Relaxed structures: TaMo6

Films of TaMo6 with (100) faces were cut to different thicknesses. Each has the bulk's composition, and bare surfaces. The in-plane lattice was held at the bulk's, and all atoms relaxed.

The (100) surface of TaMo6 (I4/mmm), 4.7 Å film, relaxed in r2SCAN:
21
Lattice="22.2476 0 0 0 3.1674 0 0 0 16.147" pbc="T T F"
Mo 1.654 1.584 6.55
Mo 20.593 1.584 6.55
Mo 4.388 1.584 6.578
Ta 11.124 1.584 6.603
Mo 17.86 1.584 6.578
Mo 7.779 1.584 6.944
Mo 14.469 1.584 6.944
Ta 0 0 8.074
Mo 2.991 0 8.074
Mo 5.905 0 8.074
Mo 9.614 0 8.074
Mo 12.634 0 8.074
Mo 16.342 0 8.074
Mo 19.257 0 8.074
Mo 7.779 1.584 9.203
Mo 14.469 1.584 9.203
Ta 11.124 1.584 9.544
Mo 1.654 1.584 9.597
Mo 4.388 1.584 9.569
Mo 17.86 1.584 9.569
Mo 20.593 1.584 9.597

The (100) surface of TaMo6 (I4/mmm), 4.7 Å film, relaxed in PBEsol:
21
Lattice="22.0837 0 0 0 3.147 0 0 0 16.147" pbc="T T F"
Mo 1.616 1.574 6.558
Mo 4.378 1.574 6.585
Ta 11.042 1.574 6.603
Mo 17.706 1.574 6.585
Mo 20.468 1.574 6.558
Mo 7.723 1.574 6.939
Mo 14.36 1.574 6.939
Ta 0 0 8.074
Mo 2.973 0 8.074
Mo 5.868 0 8.074
Mo 9.545 0 8.074
Mo 12.539 0 8.074
Mo 16.215 0 8.074
Mo 19.111 0 8.074
Mo 7.723 1.574 9.208
Mo 14.36 1.574 9.208
Ta 11.042 1.574 9.544
Mo 1.616 1.574 9.589
Mo 4.378 1.574 9.562
Mo 17.706 1.574 9.562
Mo 20.468 1.574 9.589

The (100) surface of TaMo6 (I4/mmm), 6.3 Å film, relaxed in r2SCAN:
28
Lattice="22.2476 0 0 0 3.1674 0 0 0 17.7205" pbc="T T F"
Mo 1.898 1.584 6.392
Mo 20.35 1.584 6.392
Ta 11.124 1.584 6.617
Mo 5.003 1.584 6.71
Mo 17.245 1.584 6.71
Mo 8.385 1.584 6.793
Mo 13.863 1.584 6.793
Ta 0 0 7.657
Mo 3.208 0 7.848
Mo 19.039 0 7.848
Mo 6.423 0 8.03
Mo 15.825 0 8.03
Mo 9.561 0 8.312
Mo 12.686 0 8.312
Mo 1.563 1.584 9.409
Mo 20.685 1.584 9.409
Mo 4.701 1.584 9.691
Mo 17.547 1.584 9.691
Mo 7.915 1.584 9.873
Mo 14.332 1.584 9.873
Ta 11.124 1.584 10.063
Mo 2.739 0 10.928
Mo 19.508 0 10.928
Mo 6.121 0 11.01
Mo 16.126 0 11.01
Ta 0 0 11.103
Mo 9.226 0 11.329
Mo 13.022 0 11.329

The (100) surface of TaMo6 (I4/mmm), 6.3 Å film, relaxed in PBEsol:
28
Lattice="22.0837 0 0 0 3.147 0 0 0 17.7205" pbc="T T F"
Mo 1.881 1.574 6.393
Mo 20.203 1.574 6.393
Ta 11.042 1.574 6.638
Mo 4.976 1.574 6.709
Mo 17.108 1.574 6.709
Mo 8.307 1.574 6.818
Mo 13.777 1.574 6.818
Ta 0 0 7.651
Mo 3.191 0 7.848
Mo 18.893 0 7.848
Mo 6.382 0 8.049
Mo 15.702 0 8.049
Mo 9.496 0 8.338
Mo 12.588 0 8.338
Mo 1.546 1.574 9.383
Mo 20.538 1.574 9.383
Mo 4.66 1.574 9.672
Mo 17.424 1.574 9.672
Mo 7.851 1.574 9.872
Mo 14.233 1.574 9.872
Ta 11.042 1.574 10.07
Mo 2.735 0 10.903
Mo 19.349 0 10.903
Mo 6.066 0 11.012
Mo 16.017 0 11.012
Ta 0 0 11.083
Mo 9.161 0 11.327
Mo 12.923 0 11.327

The (100) surface of TaMo6 (I4/mmm), 7.9 Å film, relaxed in r2SCAN:
35
Lattice="22.2476 0 0 0 3.1674 0 0 0 19.2941" pbc="T T F"
Mo 1.905 1.584 6.554
Mo 4.488 1.584 6.567
Ta 11.124 1.584 6.621
Mo 17.76 1.584 6.567
Mo 20.342 1.584 6.554
Mo 7.849 1.584 6.68
Mo 14.399 1.584 6.68
Ta 0 0 7.984
Mo 6.352 0 8.018
Mo 9.484 0 8.03
Mo 12.763 0 8.03
Mo 15.896 0 8.018
Mo 3.202 0 8.129
Mo 19.046 0 8.129
Mo 1.584 1.584 9.647
Mo 4.794 1.584 9.647
Mo 7.942 1.584 9.647
Ta 11.124 1.584 9.647
Mo 14.305 1.584 9.647
Mo 17.453 1.584 9.647
Mo 20.663 1.584 9.647
Mo 3.202 0 11.165
Mo 19.046 0 11.165
Ta 0 0 11.31
Mo 6.352 0 11.276
Mo 9.484 0 11.264
Mo 12.763 0 11.264
Mo 15.896 0 11.276
Mo 7.849 1.584 12.614
Mo 14.399 1.584 12.614
Mo 1.905 1.584 12.74
Mo 4.488 1.584 12.728
Ta 11.124 1.584 12.673
Mo 17.76 1.584 12.728
Mo 20.342 1.584 12.74

The (100) surface of TaMo6 (I4/mmm), 7.9 Å film, relaxed in PBEsol:
35
Lattice="22.0837 0 0 0 3.147 0 0 0 19.2941" pbc="T T F"
Mo 1.845 1.574 6.61
Mo 4.613 1.574 6.643
Ta 11.042 1.574 6.616
Mo 17.471 1.574 6.643
Mo 20.239 1.574 6.61
Mo 7.836 1.574 6.678
Mo 14.248 1.574 6.678
Ta 0 0 7.986
Mo 6.297 0 8.034
Mo 9.417 0 8.043
Mo 12.667 0 8.043
Mo 15.787 0 8.034
Mo 3.168 0 8.116
Mo 18.915 0 8.116
Mo 1.577 1.574 9.647
Mo 4.762 1.574 9.647
Mo 7.884 1.574 9.647
Ta 11.042 1.574 9.647
Mo 14.2 1.574 9.647
Mo 17.322 1.574 9.647
Mo 20.507 1.574 9.647
Mo 3.168 0 11.179
Mo 18.915 0 11.179
Ta 0 0 11.308
Mo 6.297 0 11.26
Mo 9.417 0 11.251
Mo 12.667 0 11.251
Mo 15.787 0 11.26
Mo 7.836 1.574 12.616
Mo 14.248 1.574 12.616
Mo 1.845 1.574 12.684
Mo 4.613 1.574 12.652
Ta 11.042 1.574 12.678
Mo 17.471 1.574 12.652
Mo 20.239 1.574 12.684
